Crystal record: LaYRh2As2 (Imm2)

LaYRh2As2 was derived from LaRhAs (I41md) by making a 1 + 1 superlattice of La and Y (001) planes.

Method
r2SCAN: meta-GGA DFT (VASP), gave the structure
PBEsol: plane-wave DFT (VASP), relaxed for itself
PET-OMat-S: machine-learned potential, relaxed for itself
LDA: plane-wave DFT (GPAW), at the r2SCAN geometry

Computing times, on virtual CPUs of a shared Intel Xeon server
Method | k-points | One run
r2SCAN (VASP) | 9×9×9 | not given
r2SCAN (GPAW) | 9×9×9 | 12 min on 8 CPUs
PBEsol (VASP) | 9×9×9 | not given
LDA (GPAW) | 9×9×9 | 9.9 min on 2 CPUs
LAK (VASP) | 9×9×9 | not given
PET-OMat-S | n/a | under 1 s on 1 CPU
One run is the wall time to compute the 6-atom cell from scratch, at fixed geometry with those k-points, plus any analysis of its bands, orbitals and charges, which differs between methods.

The density of states is a broadened average over interpolated bands, and can be 20% or more from the value at the Fermi level itself.

Structure
Orthorhombic, Imm2 (No. 44), with a = 4.084 Å, b = 4.097 Å, c = 15.046 Å
As 2a (0, 0, 0.4968), 2b (1/2, 0, 0.2516)
Rh 2b (1/2, 0, 0.0851), 2a (0, 0, 0.3379)
Y 2a (0, 0, 0.9192)
La 2b (0, 1/2, 0.1676)

Properties
Formation energy (eV/atom): r2SCAN gives −1.254, PBEsol gives −1.109, PET-OMat-S gives −1.086
Volume per atom (Å³): r2SCAN gives 20.98, PBEsol gives 20.43, PET-OMat-S gives 21.30
Bulk modulus (GPa): PET-OMat-S gives 107
Density of states within 0.4 eV of E_F (states/eV per atom): r2SCAN gives 0.51, PBEsol gives 0.55, LDA gives 0.57

It has no band gap in r2SCAN. Local-orbital vdW-DF2 in the program SIESTA disagrees on the volume per atom, giving 23.24 Å³.

Stability
At 0 K, PET-OMat-S finds no imaginary vibration in a supercell of 24 atoms.